Computed properties of CaPbZrHfO6 (R3m)

This crystal was modelled from Pb2ZrTiO6 (Cm; itself made from BaTiO3 by substitution) by replacing Ti by Hf, then relaxing it anew from a structure of space group R3m, then replacing 50% of the Pb by Ca in an ordered pattern.

Method
r2SCAN: meta-GGA DFT (VASP), gave the structure
r2SCANh: hybrid DFT (VASP), at the r2SCAN geometry
PBE: plane-wave DFT (VASP), relaxed for itself

Computing times, on virtual CPUs of a shared server
Method | k-points | One run
r2SCAN (VASP) | 5×5×5 | not given
r2SCAN (GPAW) | 5×5×5 | 11 min on 2 CPUs
PBE (VASP) | 5×5×5 | not given
LAK (VASP) | 5×5×5 | not given
r2SCANh (VASP) | 3×3×3 | not given
One run is the wall time to compute the 10-atom cell from scratch, at fixed geometry with those k-points, plus any analysis of its bands, orbitals and charges, which differs between methods.

A machine-learned potential finds that this structure, once disturbed, distorts and gains at least 48 meV per atom. The r2SCANh k-mesh misses a band edge, which was reached by a step of 0.48 eV along the r2SCAN bands. Spin-orbit coupling is left out of the properties listed below, though the crystal holds Pb.

Structure
data_CaPbZrHfO6
_symmetry_space_group_name_H-M 'R3m'
_symmetry_Int_Tables_number 160
_cell_length_a 5.814
_cell_length_b 5.814
_cell_length_c 14.554
_cell_angle_alpha 90
_cell_angle_beta 90
_cell_angle_gamma 120
loop_
_atom_site_label
_atom_site_fract_x
_atom_site_fract_y
_atom_site_fract_z
O1 0.1597 0.3194 0.0883
O2 0.0171 0.5086 0.2537
Hf1 0 0 0.4895
Zr1 0 0 0.9903
Ca1 0 0 0.21
Pb1 0 0 0.7162

Properties
Band gap (eV): r2SCAN gives 4.15, r2SCANh gives 4.92, PBE gives 3.58
Formation energy (eV/atom): r2SCAN gives −3.181, PBE gives −2.897
Volume per atom (Å³): r2SCAN gives 14.20, PBE gives 14.54
Harmonic-mean hole mass (m_e): r2SCAN gives 1.62, PBE gives 1.68

In r2SCAN the gap is indirect; the valence edge is mainly O p; the conduction edge is mainly Pb p and Zr d.

Stability
At 0 K, the machine-learned potential MACE-MPA-0 finds it unstable, with imaginary vibration at the zone centre (down to 165i cm⁻¹).